Relaxed structures: ZnAl3

In ZnAl3, every Zn atom was replaced by Li, Ga or In. Each began in the structure of ZnAl3, and the atoms and the lattice relaxed within its symmetry.

ZnAl3 (Cmmm), relaxed in PBEsol (our DFT code):
{"group": "Cmmm", "cell": {"a": 5.595, "b": 8.033, "c": 2.803}, "sites": [["Al", "2b", 0, 0.5, 0], ["Al", "4f", 0.25, 0.25, 0.5], ["Zn", "2a", 0, 0, 0]]}

ZnAl3 (Cmmm), relaxed in PBEsol+D3(BJ) (Quantum ESPRESSO):
{"group": "Cmmm", "cell": {"a": 5.523, "b": 7.896, "c": 2.765}, "sites": [["Al", "2b", 0, 0.5, 0], ["Al", "4f", 0.25, 0.25, 0.5], ["Zn", "2a", 0, 0, 0]]}

ZnAl3 (Cmmm), relaxed in r2SCAN+SOC (our DFT code):
{"group": "Cmmm", "cell": {"a": 5.591, "b": 7.999, "c": 2.797}, "sites": [["Al", "2b", 0, 0.5, 0], ["Al", "4f", 0.25, 0.25, 0.5], ["Zn", "2a", 0, 0, 0]]}

ZnAl3 (Cmmm), relaxed in SCAN+rVV10 (VASP):
{"group": "Cmmm", "cell": {"a": 5.573, "b": 7.918, "c": 2.807}, "sites": [["Al", "2b", 0, 0.5, 0], ["Al", "4f", 0.25, 0.25, 0.5], ["Zn", "2a", 0, 0, 0]]}

ZnAl3 (Cmmm), relaxed in HSE06 (our DFT code):
{"group": "Cmmm", "cell": {"a": 5.636, "b": 8.031, "c": 2.851}, "sites": [["Al", "2b", 0, 0.5, 0], ["Al", "4f", 0.25, 0.25, 0.5], ["Zn", "2a", 0, 0, 0]]}

LiAl3 (Cmmm), relaxed in r2SCAN (our DFT code):
{"group": "Cmmm", "cell": {"a": 5.571, "b": 8.122, "c": 2.85}, "sites": [["Al", "2b", 0, 0.5, 0], ["Al", "4f", 0.25, 0.25, 0.5], ["Li", "2a", 0, 0, 0]]}

LiAl3 (Cmmm), relaxed in PBEsol (our DFT code):
{"group": "Cmmm", "cell": {"a": 5.572, "b": 8.122, "c": 2.86}, "sites": [["Al", "2b", 0, 0.5, 0], ["Al", "4f", 0.25, 0.25, 0.5], ["Li", "2a", 0, 0, 0]]}

LiAl3 (Cmmm), relaxed in PBEsol+D3(BJ) (Quantum ESPRESSO):
{"group": "Cmmm", "cell": {"a": 5.495, "b": 7.985, "c": 2.815}, "sites": [["Al", "2b", 0, 0.5, 0], ["Al", "4f", 0.25, 0.25, 0.5], ["Li", "2a", 0, 0, 0]]}

LiAl3 (Cmmm), relaxed in r2SCAN+SOC (our DFT code):
{"group": "Cmmm", "cell": {"a": 5.571, "b": 8.122, "c": 2.85}, "sites": [["Al", "2b", 0, 0.5, 0], ["Al", "4f", 0.25, 0.25, 0.5], ["Li", "2a", 0, 0, 0]]}

LiAl3 (Cmmm), relaxed in SCAN+rVV10 (VASP):
{"group": "Cmmm", "cell": {"a": 5.549, "b": 8.101, "c": 2.865}, "sites": [["Al", "2b", 0, 0.5, 0], ["Al", "4f", 0.25, 0.25, 0.5], ["Li", "2a", 0, 0, 0]]}

LiAl3 (Cmmm), relaxed in HSE06 (our DFT code):
{"group": "Cmmm", "cell": {"a": 5.555, "b": 8.048, "c": 2.928}, "sites": [["Al", "2b", 0, 0.5, 0], ["Al", "4f", 0.25, 0.25, 0.5], ["Li", "2a", 0, 0, 0]]}

GaAl3 (Cmmm), relaxed in r2SCAN (our DFT code):
{"group": "Cmmm", "cell": {"a": 5.715, "b": 7.959, "c": 2.839}, "sites": [["Al", "2b", 0, 0.5, 0], ["Al", "4f", 0.25, 0.25, 0.5], ["Ga", "2a", 0, 0, 0]]}

GaAl3 (Cmmm), relaxed in PBEsol (our DFT code):
{"group": "Cmmm", "cell": {"a": 5.737, "b": 8.169, "c": 2.801}, "sites": [["Al", "2b", 0, 0.5, 0], ["Al", "4f", 0.25, 0.25, 0.5], ["Ga", "2a", 0, 0, 0]]}

GaAl3 (Cmmm), relaxed in PBEsol+D3(BJ) (Quantum ESPRESSO):
{"group": "Cmmm", "cell": {"a": 5.64, "b": 7.888, "c": 2.82}, "sites": [["Al", "2b", 0, 0.5, 0], ["Al", "4f", 0.25, 0.25, 0.5], ["Ga", "2a", 0, 0, 0]]}

GaAl3 (Cmmm), relaxed in r2SCAN+SOC (our DFT code):
{"group": "Cmmm", "cell": {"a": 5.715, "b": 7.959, "c": 2.839}, "sites": [["Al", "2b", 0, 0.5, 0], ["Al", "4f", 0.25, 0.25, 0.5], ["Ga", "2a", 0, 0, 0]]}

GaAl3 (Cmmm), relaxed in SCAN+rVV10 (VASP):
{"group": "Cmmm", "cell": {"a": 5.703, "b": 7.854, "c": 2.898}, "sites": [["Al", "2b", 0, 0.5, 0], ["Al", "4f", 0.25, 0.25, 0.5], ["Ga", "2a", 0, 0, 0]]}

GaAl3 (Cmmm), relaxed in HSE06 (our DFT code):
{"group": "Cmmm", "cell": {"a": 5.682, "b": 8.219, "c": 2.842}, "sites": [["Al", "2b", 0, 0.5, 0], ["Al", "4f", 0.25, 0.25, 0.5], ["Ga", "2a", 0, 0, 0]]}

InAl3 (Cmmm), relaxed in r2SCAN (our DFT code):
{"group": "Cmmm", "cell": {"a": 5.938, "b": 8.563, "c": 2.914}, "sites": [["Al", "2b", 0, 0.5, 0], ["Al", "4f", 0.25, 0.25, 0.5], ["In", "2a", 0, 0, 0]]}

InAl3 (Cmmm), relaxed in PBEsol (our DFT code):
{"group": "Cmmm", "cell": {"a": 5.893, "b": 8.663, "c": 2.928}, "sites": [["Al", "2b", 0, 0.5, 0], ["Al", "4f", 0.25, 0.25, 0.5], ["In", "2a", 0, 0, 0]]}

InAl3 (Cmmm), relaxed in PBEsol+D3(BJ) (Quantum ESPRESSO):
{"group": "Cmmm", "cell": {"a": 5.833, "b": 8.472, "c": 2.894}, "sites": [["Al", "2b", 0, 0.5, 0], ["Al", "4f", 0.25, 0.25, 0.5], ["In", "2a", 0, 0, 0]]}

InAl3 (Cmmm), relaxed in r2SCAN+SOC (our DFT code):
{"group": "Cmmm", "cell": {"a": 5.938, "b": 8.557, "c": 2.914}, "sites": [["Al", "2b", 0, 0.5, 0], ["Al", "4f", 0.25, 0.25, 0.5], ["In", "2a", 0, 0, 0]]}

InAl3 (Cmmm), relaxed in HSE06 (our DFT code):
{"group": "Cmmm", "cell": {"a": 5.868, "b": 8.723, "c": 2.967}, "sites": [["Al", "2b", 0, 0.5, 0], ["Al", "4f", 0.25, 0.25, 0.5], ["In", "2a", 0, 0, 0]]}

LiAl3 (Cmmm), held on the lattice of ZnAl3, relaxed in r2SCAN (our DFT code):
{"group": "Cmmm", "cell": {"a": 5.588, "b": 8.005, "c": 2.796}, "sites": [["Al", "2b", 0, 0.5, 0], ["Al", "4f", 0.25, 0.25, 0.5], ["Li", "2a", 0, 0, 0]]}

LiAl3 (Cmmm), held on the lattice of ZnAl3, relaxed in PBEsol (our DFT code):
{"group": "Cmmm", "cell": {"a": 5.595, "b": 8.033, "c": 2.803}, "sites": [["Al", "2b", 0, 0.5, 0], ["Al", "4f", 0.25, 0.25, 0.5], ["Li", "2a", 0, 0, 0]]}

LiAl3 (Cmmm), held on the lattice of ZnAl3, relaxed in PBEsol+D3(BJ) (Quantum ESPRESSO):
{"group": "Cmmm", "cell": {"a": 5.521, "b": 7.901, "c": 2.764}, "sites": [["Al", "2b", 0, 0.5, 0], ["Al", "4f", 0.25, 0.25, 0.5], ["Li", "2a", 0, 0, 0]]}

LiAl3 (Cmmm), held on the lattice of ZnAl3, relaxed in r2SCAN+SOC (our DFT code):
{"group": "Cmmm", "cell": {"a": 5.589, "b": 8.003, "c": 2.797}, "sites": [["Al", "2b", 0, 0.5, 0], ["Al", "4f", 0.25, 0.25, 0.5], ["Li", "2a", 0, 0, 0]]}

LiAl3 (Cmmm), held on the lattice of ZnAl3, relaxed in SCAN+rVV10 (VASP):
{"group": "Cmmm", "cell": {"a": 5.573, "b": 7.92, "c": 2.806}, "sites": [["Al", "2b", 0, 0.5, 0], ["Al", "4f", 0.25, 0.25, 0.5], ["Li", "2a", 0, 0, 0]]}

LiAl3 (Cmmm), held on the lattice of ZnAl3, relaxed in HSE06 (our DFT code):
{"group": "Cmmm", "cell": {"a": 5.63, "b": 8.06, "c": 2.846}, "sites": [["Al", "2b", 0, 0.5, 0], ["Al", "4f", 0.25, 0.25, 0.5], ["Li", "2a", 0, 0, 0]]}
